Relaxed structures: MgTiN2

In MgTiN2, every Ti atom was replaced by C, Zr or Hf. Each began in the structure of MgTiN2, and the atoms and the lattice relaxed within its symmetry.

MgTiN2 (R-3m), relaxed in r2SCAN+rVV10 (VASP):
{"group": "R-3m", "cell": {"a": 3.007, "c": 14.907}, "sites": [["Mg", "3a", 0, 0, 0], ["N", "6c", 0, 0, 0.2435], ["Ti", "3b", 0, 0, 0.5]]}

MgTiN2 (R-3m), relaxed in B3PW91 (VASP):
{"group": "R-3m", "cell": {"a": 3.004, "c": 14.937}, "sites": [["Mg", "3a", 0, 0, 0], ["N", "6c", 0, 0, 0.2427], ["Ti", "3b", 0, 0, 0.5]]}

MgTiN2 (R-3m), relaxed in LDA (SIESTA):
{"group": "R-3m", "cell": {"a": 2.986, "c": 14.837}, "sites": [["Mg", "3a", 0, 0, 0], ["N", "6c", 0, 0, 0.2429], ["Ti", "3b", 0, 0, 0.5]]}

MgCN2 (R-3m), unstable to distortion according to a learned potential, relaxed in r2SCAN (VASP):
{"group": "R-3m", "cell": {"a": 2.65, "c": 14.186}, "sites": [["C", "3b", 0, 0, 0.5], ["Mg", "3a", 0, 0, 0], ["N", "6c", 0, 0, 0.2315]]}

MgCN2 (R-3m), unstable to distortion according to a learned potential, relaxed in PBEsol (Quantum ESPRESSO):
{"group": "R-3m", "cell": {"a": 2.633, "c": 14.279}, "sites": [["C", "3b", 0, 0, 0.5], ["Mg", "3a", 0, 0, 0], ["N", "6c", 0, 0, 0.2303]]}

MgCN2 (R-3m), unstable to distortion according to a learned potential, relaxed in r2SCAN+rVV10 (VASP):
{"group": "R-3m", "cell": {"a": 2.646, "c": 14.168}, "sites": [["C", "3b", 0, 0, 0.5], ["Mg", "3a", 0, 0, 0], ["N", "6c", 0, 0, 0.2315]]}

MgCN2 (R-3m), unstable to distortion according to a learned potential, relaxed in B3PW91 (VASP):
{"group": "R-3m", "cell": {"a": 2.63, "c": 14.206}, "sites": [["C", "3b", 0, 0, 0.5], ["Mg", "3a", 0, 0, 0], ["N", "6c", 0, 0, 0.2304]]}

MgCN2 (R-3m), unstable to distortion according to a learned potential, relaxed in HSE06 (VASP):
{"group": "R-3m", "cell": {"a": 2.617, "c": 14.181}, "sites": [["C", "3b", 0, 0, 0.5], ["Mg", "3a", 0, 0, 0], ["N", "6c", 0, 0, 0.2301]]}

MgCN2 (R-3m), unstable to distortion according to a learned potential, relaxed in LDA (SIESTA):
{"group": "R-3m", "cell": {"a": 2.623, "c": 14.225}, "sites": [["C", "3b", 0, 0, 0.5], ["Mg", "3a", 0, 0, 0], ["N", "6c", 0, 0, 0.2305]]}

MgZrN2 (R-3m), relaxed in B3PW91 (VASP):
{"group": "R-3m", "cell": {"a": 3.21, "c": 15.378}, "sites": [["Mg", "3a", 0, 0, 0], ["N", "6c", 0, 0, 0.2458], ["Zr", "3b", 0, 0, 0.5]]}

MgZrN2 (R-3m), relaxed in LDA (SIESTA):
{"group": "R-3m", "cell": {"a": 3.187, "c": 15.232}, "sites": [["Mg", "3a", 0, 0, 0], ["N", "6c", 0, 0, 0.2462], ["Zr", "3b", 0, 0, 0.5]]}

MgHfN2 (R-3m), relaxed in PBEsol (Quantum ESPRESSO):
{"group": "R-3m", "cell": {"a": 3.177, "c": 15.304}, "sites": [["Hf", "3b", 0, 0, 0.5], ["Mg", "3a", 0, 0, 0], ["N", "6c", 0, 0, 0.2455]]}

MgHfN2 (R-3m), relaxed in r2SCAN+rVV10 (VASP):
{"group": "R-3m", "cell": {"a": 3.168, "c": 15.275}, "sites": [["Hf", "3b", 0, 0, 0.5], ["Mg", "3a", 0, 0, 0], ["N", "6c", 0, 0, 0.2457]]}

MgHfN2 (R-3m), relaxed in B3PW91 (VASP):
{"group": "R-3m", "cell": {"a": 3.175, "c": 15.331}, "sites": [["Hf", "3b", 0, 0, 0.5], ["Mg", "3a", 0, 0, 0], ["N", "6c", 0, 0, 0.2451]]}

MgHfN2 (R-3m), held on the lattice of MgTiN2, relaxed in r2SCAN+rVV10 (VASP):
{"group": "R-3m", "cell": {"a": 3.007, "c": 14.907}, "sites": [["Hf", "3b", 0, 0, 0.5], ["Mg", "3a", 0, 0, 0], ["N", "6c", 0, 0, 0.2487]]}

MgHfN2 (R-3m), held on the lattice of MgTiN2, relaxed in B3PW91 (VASP):
{"group": "R-3m", "cell": {"a": 3.004, "c": 14.937}, "sites": [["Hf", "3b", 0, 0, 0.5], ["Mg", "3a", 0, 0, 0], ["N", "6c", 0, 0, 0.2483]]}

MgHfN2 (R-3m), held on the lattice of MgTiN2, relaxed in HSE06 (VASP):
{"group": "R-3m", "cell": {"a": 2.998, "c": 14.9}, "sites": [["Hf", "3b", 0, 0, 0.5], ["Mg", "3a", 0, 0, 0], ["N", "6c", 0, 0, 0.2483]]}

MgHfN2 (R-3m), held on the lattice of MgTiN2, relaxed in LDA (SIESTA):
{"group": "R-3m", "cell": {"a": 2.986, "c": 14.837}, "sites": [["Hf", "3b", 0, 0, 0.5], ["Mg", "3a", 0, 0, 0], ["N", "6c", 0, 0, 0.2487]]}
